Relaxed structures: ZrPt3

Films of ZrPt3 with (111) faces were cut to different thicknesses. Each has the bulk's composition, and bare surfaces. The in-plane lattice was held at the bulk's, and all atoms relaxed.

ZrPt3 (Pm-3m), relaxed in r2SCAN+D3(BJ):
{"group": "Pm-3m", "cell": {"a": 4.004}, "sites": [["Pt", "3c", 0, 0.5, 0.5], ["Zr", "1a", 0, 0, 0]]}

The (111) surface of ZrPt3 (Pm-3m), 4.6 Å film, relaxed in r2SCAN:
8
Lattice="5.6882 0 0 -2.8441 4.9261 0 0 0 15.3077" pbc="T T F"
Pt 0 1.672 6.48
Pt -1.396 4.09 6.48
Pt 1.396 4.09 6.48
Zr 2.844 1.642 6.663
Zr 0 3.284 8.645
Pt 1.448 0.836 8.827
Pt 4.24 0.836 8.827
Pt 2.844 3.254 8.827

The (111) surface of ZrPt3 (Pm-3m), 4.6 Å film, relaxed in PBEsol:
8
Lattice="5.6526 0 0 -2.8263 4.8953 0 0 0 15.3077" pbc="T T F"
Pt 0 1.663 6.505
Pt -1.386 4.064 6.505
Pt 1.386 4.064 6.505
Zr 2.826 1.632 6.632
Zr 0 3.264 8.675
Pt 1.44 0.832 8.802
Pt 4.212 0.832 8.802
Pt 2.826 3.232 8.802

The (111) surface of ZrPt3 (Pm-3m), 4.6 Å film, relaxed in r2SCAN+D3(BJ):
8
Lattice="5.6624 0 0 -2.8312 4.9038 0 0 0 15.3077" pbc="T T F"
Pt 0 1.661 6.468
Pt -1.393 4.073 6.468
Pt 1.393 4.073 6.468
Zr 2.831 1.635 6.669
Zr 0 3.269 8.639
Pt 1.438 0.83 8.84
Pt 4.224 0.83 8.84
Pt 2.831 3.243 8.84

The (111) surface of ZrPt3 (Pm-3m), 6.9 Å film, relaxed in r2SCAN:
12
Lattice="5.6882 0 0 -2.8441 4.9261 0 0 0 17.6154" pbc="T T F"
Zr 2.844 1.642 6.523
Pt 0 1.681 6.52
Pt -1.389 4.086 6.52
Pt 1.389 4.086 6.52
Pt 1.422 0.821 8.808
Pt 4.266 0.821 8.808
Zr 0 3.284 8.808
Pt 2.844 3.284 8.808
Zr 0 0 11.092
Pt -1.389 2.482 11.095
Pt 1.389 2.482 11.095
Pt 0 4.887 11.095

The (111) surface of ZrPt3 (Pm-3m), 6.9 Å film, relaxed in PBEsol:
12
Lattice="5.6526 0 0 -2.8263 4.8953 0 0 0 17.6154" pbc="T T F"
Zr 2.826 1.632 6.531
Pt 0 1.668 6.537
Pt -1.382 4.062 6.537
Pt 1.382 4.062 6.537
Pt 1.413 0.816 8.808
Pt 4.239 0.816 8.808
Zr 0 3.264 8.808
Pt 2.826 3.264 8.808
Zr 0 0 11.084
Pt -1.382 2.466 11.079
Pt 1.382 2.466 11.079
Pt 0 4.86 11.079

The (111) surface of ZrPt3 (Pm-3m), 6.9 Å film, relaxed in r2SCAN+D3(BJ):
12
Lattice="5.6624 0 0 -2.8312 4.9038 0 0 0 17.6154" pbc="T T F"
Zr 2.831 1.635 6.517
Pt 0 1.671 6.517
Pt -1.384 4.068 6.517
Pt 1.384 4.068 6.517
Pt 1.416 0.817 8.808
Pt 4.247 0.817 8.808
Zr 0 3.269 8.808
Pt 2.831 3.269 8.808
Zr 0 0 11.098
Pt -1.384 2.47 11.098
Pt 1.384 2.47 11.098
Pt 0 4.868 11.098

The (111) surface of ZrPt3 (Pm-3m), 9.2 Å film, relaxed in r2SCAN:
16
Lattice="5.6882 0 0 -2.8441 4.9261 0 0 0 19.923" pbc="T T F"
Pt 0 1.67 6.493
Pt -1.398 4.091 6.493
Pt 1.398 4.091 6.493
Zr 2.844 1.642 6.552
Zr 0 3.284 8.67
Pt 1.422 0.821 8.813
Pt 4.266 0.821 8.813
Pt 2.844 3.284 8.813
Pt 2.844 0 11.11
Pt -1.422 2.463 11.11
Pt 1.422 2.463 11.11
Zr 0 0 11.253
Pt 0 1.614 13.43
Zr 2.844 1.642 13.371
Pt -1.446 4.119 13.43
Pt 1.446 4.119 13.43

The (111) surface of ZrPt3 (Pm-3m), 9.2 Å film, relaxed in PBEsol:
16
Lattice="5.6526 0 0 -2.8263 4.8953 0 0 0 19.923" pbc="T T F"
Pt 0 1.658 6.521
Pt -1.39 4.066 6.521
Pt 1.39 4.066 6.521
Zr 2.826 1.632 6.562
Zr 0 3.264 8.695
Pt 1.414 0.816 8.818
Pt 4.239 0.816 8.818
Pt 2.826 3.263 8.818
Pt 2.826 0.001 11.105
Pt 1.414 2.447 11.105
Pt 4.239 2.447 11.105
Zr 0 0 11.228
Pt 0 1.606 13.402
Zr 2.826 1.632 13.361
Pt -1.436 4.093 13.402
Pt 1.436 4.093 13.402

The (111) surface of ZrPt3 (Pm-3m), 9.2 Å film, relaxed in r2SCAN+D3(BJ):
16
Lattice="5.6624 0 0 -2.8312 4.9038 0 0 0 19.923" pbc="T T F"
Zr 2.831 1.635 6.55
Pt 0 1.66 6.495
Pt -1.394 4.074 6.495
Pt 1.394 4.074 6.495
Zr 0 3.269 8.675
Pt 1.415 0.817 8.816
Pt 4.247 0.817 8.816
Pt 2.831 3.27 8.816
Pt -1.415 2.452 11.107
Pt 1.415 2.452 11.107
Pt 0 4.903 11.107
Zr 0 0 11.248
Pt 0 1.609 13.428
Zr 2.831 1.635 13.373
Pt -1.438 4.099 13.428
Pt 1.438 4.099 13.428
